Relaxed structures: Nb2C

Films of Nb2C with (10-10) faces were cut to different thicknesses. Each has the bulk's composition, and bare surfaces. The in-plane lattice was held at the bulk's, and all atoms relaxed.

The (10-10) surface of Nb2C (P-3m1), 5.4 Å film, relaxed in PBEsol (Quantum ESPRESSO):
6
Lattice="3.1075 0 0 0 4.9467 0 0 0 17.4846" pbc="T T F"
Nb 0 1.322 6.752
C 1.554 0.06 7.342
Nb 0 3.732 8.168
Nb 1.554 1.215 9.317
C 0 4.886 10.142
Nb 1.554 3.625 10.732

The (10-10) surface of Nb2C (P-3m1), 8.1 Å film, relaxed in PBEsol (Quantum ESPRESSO):
9
Lattice="3.1075 0 0 0 4.9467 0 0 0 20.1753" pbc="T T F"
Nb 0 1.368 6.751
C 1.554 0.093 7.313
Nb 0 3.822 8.204
Nb 1.554 1.285 9.258
C 0 0 10.088
Nb 1.554 3.661 10.918
Nb 0 1.124 11.972
C 1.554 4.854 12.863
Nb 0 3.579 13.424

The (10-10) surface of Nb2C (P-3m1), 10.8 Å film, relaxed in PBEsol (Quantum ESPRESSO):
12
Lattice="3.1075 0 0 0 4.9467 0 0 0 22.8661" pbc="T T F"
Nb 0 1.404 6.742
C 1.554 0.13 7.311
Nb 0 3.859 8.202
Nb 1.554 1.316 9.25
C 0 0.031 10.088
Nb 1.554 3.72 10.936
Nb 0 1.227 11.93
C 1.554 4.916 12.778
Nb 0 3.63 13.616
Nb 1.554 1.088 14.664
C 0 4.816 15.555
Nb 1.554 3.543 16.124

The (10-10) surface of Nb2C (P-3m1), 13.5 Å film, relaxed in PBEsol (Quantum ESPRESSO):
15
Lattice="3.1075 0 0 0 4.9467 0 0 0 25.5568" pbc="T T F"
Nb 0 1.444 6.741
C 1.554 0.165 7.303
Nb 0 3.892 8.192
Nb 1.554 1.345 9.243
C 0 0.058 10.082
Nb 1.554 3.755 10.937
Nb 0 1.258 11.914
C 1.554 0 12.778
Nb 0 3.688 13.643
Nb 1.554 1.192 14.62
C 0 4.889 15.474
Nb 1.554 3.602 16.314
Nb 0 1.054 17.365
C 1.554 4.782 18.254
Nb 0 3.503 18.816
